Monoclinic Ba2SrCdS4 from first principles

This crystal was built from Ba2SrCaS4 (P2/m) by replacing Ca by Cd.

How was it computed?
r2SCAN: meta-GGA DFT (our DFT code), gave the structure
G0W0@r2SCAN: many-body GW (VASP), at the r2SCAN geometry
PBEsol: plane-wave DFT (our DFT code), relaxed for itself

Computing times, on virtual CPUs of a shared AMD EPYC server
Method | k-points | One run
r2SCAN (our DFT code) | 4×6×4 | 64 s on 1 CPU
PBEsol (our DFT code) | 4×6×4 | 40 s on 1 CPU
MS-B86bl (VASP) | 4×6×4 | not given
r2SCAN+SOC (our DFT code) | 4×6×4 | 55 s on 2 CPUs
DD-r2SCANH (our DFT code) | 2×3×2 | 50 s on 1 CPU
HSE06 (VASP) | 2×4×2 | not given
G0W0@r2SCAN (VASP) | 2×4×2 | not given
evGW@r2SCAN (VASP) | 2×2×2 | not given
One run is the wall time to compute the 8-atom cell from scratch, at fixed geometry with those k-points, plus any analysis of its bands, orbitals and charges, which differs between methods. One run of DD-r2SCANH (our DFT code) leaves out the run for its permittivity. Semilocal runs correct the energies, forces and stresses of HSE06 (VASP) for a coarse k-mesh, and a single run's time leaves them out.

The G0W0@r2SCAN gap is rough, as its basis and k-mesh aren't fully converged. The formation energy's elemental references include the S8 molecule.

Where are the atoms?
The crystal is monoclinic (P2/m). Its primitive cell in extended XYZ format, in Å:
8
Lattice="7.486 0 -0.0356 0 4.3051 0 -2.528 0 7.0213" pbc="T T T"
S 0.004 0 5.129
S 4.954 0 1.856
S 1.321 2.153 1.967
S 3.637 2.153 5.019
Cd 2.479 0 3.493
Sr -1.264 2.153 3.511
Ba 0 0 0
Ba 3.743 2.153 -0.018

What does the calculation predict?
Band gap (eV): r2SCAN gives 2.35, G0W0@r2SCAN gives 3.19, PBEsol gives 1.83
Formation energy (eV/atom): r2SCAN gives −1.952, PBEsol gives −1.701
Volume per atom (Å³): r2SCAN gives 28.24, PBEsol gives 27.15
Bulk modulus (GPa): PBEsol gives 53
Harmonic-mean electron mass (m_e): r2SCAN gives 0.268, PBEsol gives 0.230
Harmonic-mean hole mass (m_e): r2SCAN gives 0.65, PBEsol gives 0.55

In r2SCAN the gap is direct; the valence edge is mainly S p. evGW@r2SCAN tends to overestimate gaps. The self-consistent evGW@r2SCAN in the program VASP gives a band gap of 3.45 eV.

What is known of its stability?
At 0 K, r2SCAN finds a vibration that is very soft or unstable.